Crystal record: As2RuTiO6 (R-3m)

As2RuTiO6 was built from Bi2RuFeO6 (R-3m; itself made from BiFeO3 by substitution) by replacing Fe by Ti, then replacing Bi by As.

VASP relaxed the cell in r2SCAN, with PBE PAW potentials (O, Ti_sv, As, Ru_pv), a 520 eV cutoff, Gaussian smearing of 0.02 eV. That geometry also served for the hybrid HSE06 (VASP). A copy was also relaxed with PBEsol (VASP).

Computing times, on virtual CPUs of a shared Intel Xeon server
Method | k-points | One run
r2SCAN (VASP) | 6×6×6 | not given
r2SCAN (GPAW) | 6×6×6 | 8.2 min on 8 CPUs
PBEsol (VASP) | 6×6×6 | not given
mBJ (VASP) | 6×6×6 | not given
HSE06 (VASP) | 3×3×3 | not given
One run is the wall time to compute the 10-atom cell from scratch, at fixed geometry with those k-points, plus any analysis of its bands, orbitals and charges, which differs between methods.

The crystal is trigonal (R-3m). Its primitive cell in JSON:
{"lattice_angstrom": [[2.7598, 1.5934, 5.1063], [-2.7598, 1.5934, 5.1063], [0.0, -3.1868, 5.1063]], "species": ["O", "O", "O", "O", "O", "O", "Ti", "Ru", "As", "As"], "fractional": [[0.7462, 0.7462, 0.2111], [0.2111, 0.7462, 0.7462], [0.7462, 0.2111, 0.7462], [0.2538, 0.2538, 0.7889], [0.7889, 0.2538, 0.2538], [0.2538, 0.7889, 0.2538], [0.5, 0.5, 0.5], [0.0, 0.0, 0.0], [0.8284, 0.8284, 0.8284], [0.1716, 0.1716, 0.1716]]}

Method | Band gap (eV) | Formation energy (eV/atom) | Volume per atom (Å³) | Harmonic-mean electron mass (m_e)
r2SCAN | 0.43 | −1.526 | 13.47 | 1.395
HSE06 | 1.44 | n/a | n/a | n/a
PBEsol | 0.09 | −1.429 | 13.01 | n/a

In r2SCAN the gap is direct; the valence edge is mainly Ru d; the conduction edge is mainly Ti d.

At 0 K, the machine-learned potential SevenNet-0 finds it unstable, with imaginary vibration at the zone centre (down to 57i cm⁻¹).